Relaxed structures: HfTiNbSn

The outermost plane of Sn on both faces of a (110) film of HfTiNbSn was replaced by Al, In or Pb. The film has 20 atoms in its cell. They relaxed, at the in-plane lattice that an earlier step gave it.

A (110) film of HfTiNbSn, about 12 Å thick, relaxed in PBEsol:
20
Lattice="6.2485 0 0 0 4.9265 0 0 0 22.8531" pbc="T T F"
Sn 1.73 0 6.166
Hf 0.024 2.463 6.548
Nb 4.699 0 6.626
Ti 3.268 2.463 6.686
Hf 0.038 0 8.924
Ti 3.306 0 8.938
Sn 1.723 2.463 8.995
Nb 4.741 2.463 8.99
Sn 1.74 0 11.427
Nb 4.733 0 11.427
Hf 0.003 2.463 11.427
Ti 3.302 2.463 11.427
Hf 0.038 0 13.929
Ti 3.306 0 13.915
Sn 1.723 2.463 13.858
Nb 4.741 2.463 13.863
Nb 4.699 0 16.227
Ti 3.268 2.463 16.167
Hf 0.024 2.463 16.305
Sn 1.73 0 16.687

A (110) film of HfTiNbSn, about 12 Å thick, with Al for the outermost Sn, relaxed in PBEsol:
20
Lattice="6.2485 0 0 0 4.9265 0 0 0 23.5211" pbc="T T F"
Al 1.756 0 6.827
Hf 0.01 2.463 6.855
Nb 4.644 0 7.014
Ti 3.303 2.463 6.994
Hf 0.034 0 9.27
Ti 3.31 0 9.31
Sn 1.726 2.463 9.302
Nb 4.747 2.463 9.326
Sn 1.734 0 11.761
Nb 4.736 0 11.761
Hf 0.011 2.463 11.761
Ti 3.295 2.463 11.761
Ti 3.31 0 14.211
Sn 1.726 2.463 14.219
Nb 4.747 2.463 14.195
Hf 0.034 0 14.251
Nb 4.644 0 16.508
Ti 3.303 2.463 16.527
Al 1.756 0 16.694
Hf 0.01 2.463 16.666

A (110) film of HfTiNbSn, about 12 Å thick, with In for the outermost Sn, relaxed in PBEsol:
20
Lattice="6.2485 0 0 0 4.9265 0 0 0 23.5211" pbc="T T F"
In 1.722 0 6.568
Hf 6.241 2.463 6.861
Nb 4.669 0 6.995
Ti 3.311 2.463 7.006
Hf 0.038 0 9.268
Ti 3.316 0 9.303
Sn 1.727 2.463 9.305
Nb 4.749 2.463 9.327
Sn 1.739 0 11.761
Nb 4.737 0 11.761
Hf 0.01 2.463 11.761
Ti 3.301 2.463 11.761
Ti 3.316 0 14.218
Sn 1.727 2.463 14.216
Nb 4.749 2.463 14.194
Hf 0.038 0 14.253
Nb 4.669 0 16.526
Ti 3.311 2.463 16.515
Hf 6.241 2.463 16.66
In 1.722 0 16.953

A (110) film of HfTiNbSn, about 12 Å thick, with Pb for the outermost Sn, relaxed in PBEsol:
20
Lattice="6.2485 0 0 0 4.9265 0 0 0 23.5211" pbc="T T F"
Pb 1.729 0 6.355
Hf 0.009 2.463 6.891
Nb 4.701 0 6.959
Ti 3.28 2.463 7.025
Hf 0.039 0 9.255
Ti 3.308 0 9.274
Sn 1.723 2.463 9.323
Nb 4.74 2.463 9.327
Sn 1.739 0 11.761
Nb 4.733 0 11.761
Hf 0.005 2.463 11.761
Ti 3.301 2.463 11.761
Ti 3.308 0 14.247
Sn 1.723 2.463 14.198
Nb 4.74 2.463 14.194
Hf 0.039 0 14.266
Ti 3.28 2.463 16.496
Nb 4.701 0 16.562
Hf 0.009 2.463 16.631
Pb 1.729 0 17.167
